Crystal record: ZrRhBi (F-43m)

This crystal was built from ZrRhSb (F-43m) by replacing Sb by Bi.

The geometry is from r2SCAN (our DFT code, 500 eV cutoff) under symmetry constraints. Single-point runs followed with G0W0@PBEsol (VASP).

Computing times, on virtual CPUs of a shared AMD EPYC server
Method | k-points | One run
r2SCAN (our DFT code) | 8×8×8 | 14 s on 1 CPU
mBJ (VASP) | 8×8×8 | not given
MS0 (VASP) | 8×8×8 | not given
TPSSh (VASP) | 4×4×4 | not given
HSE06 (VASP) | 4×4×4 | not given
G0W0@PBEsol (VASP) | 5×5×5 | not given
QSGW (VASP) | 4×4×4 | not given
RPA@r2SCAN (VASP) | n/a | not given
PBEsol+DMFT (w2dynamics) | 16×16×16 | not given
One run is the wall time to compute the 3-atom cell from scratch, at fixed geometry with those k-points, plus any analysis of its bands, orbitals and charges, which differs between methods. The RPA's time for a cell covers about twenty starts of its program, on the primitive cell and several k-meshes, which count as one run. DMFT's k-points and times are for primitive cells, which can have fewer atoms, and one run covers its bands and all the iterations of its loop.

The G0W0@PBEsol gap is rough, as its basis and k-mesh aren't fully converged. Spin-orbit coupling is left out of the properties listed below, though the crystal holds Bi. For the thermal conductivity, force constants were fitted to randomly displaced supercells, with k-meshes of their own, for the phonons' Boltzmann equation with three-phonon, four-phonon and isotope scattering. The crystal is perfect, ordered and at its 0 K volume, and conduction and scattering by electrons are left out. With r2SCAN or PBEsol, half of about 90 measured crystals came within a fifth and nine in ten within a factor of 2, not counting the softest and most anharmonic, for which no value is given. A learned potential lacks long-range dipole forces, and is typically 10 to 25% from DFT.

data_ZrRhBi
_symmetry_space_group_name_H-M 'F-43m'
_symmetry_Int_Tables_number 216
_cell_length_a 6.407
_cell_length_b 6.407
_cell_length_c 6.407
_cell_angle_alpha 90
_cell_angle_beta 90
_cell_angle_gamma 90
loop_
_atom_site_label
_atom_site_fract_x
_atom_site_fract_y
_atom_site_fract_z
Zr1 0 0 0
Rh1 0.25 0.25 0.25
Bi1 0 0 0.5

Band gap (eV): r2SCAN gives 1.15, G0W0@PBEsol gives 1.35
Formation energy (eV/atom): r2SCAN gives −0.842
Volume per atom (Å³): r2SCAN gives 21.91
Mean lattice thermal conductivity at 300 K (W/(m K)): r2SCAN gives 13.0

In r2SCAN the gap is indirect; the valence edge is mainly Zr d; the conduction edge is mainly Zr d and Rh d. QSGW tends to overestimate gaps. The self-consistent QSGW in the program VASP gives a band gap of 1.36 eV. Local-orbital BLYP in the program SIESTA disagrees on the band gap, giving 0.70 eV. Dynamical mean-field theory (PBEsol+DMFT in w2dynamics; U = 4.5 eV and J = 0.67 eV on Rh d) describes the paramagnet at 600 K. Such results depend on U and J, and a gap is typically 0.6 eV off. The paramagnet is an insulator, whose states are 23% Rh d just below the gap and 23% just above. It has a gap of about 0.9 eV and no large unscreened d moment.

At 0 K, r2SCAN finds no imaginary vibration at the zone centre. The RPA's numerical error is about 5 meV per atom in a crystal with a clear gap and 15 in one without, or at times three times that, so it doesn't resolve smaller differences. In RPA@r2SCAN (VASP), at the r2SCAN geometry, this crystal's formation energy from the elements is −0.809 eV/atom.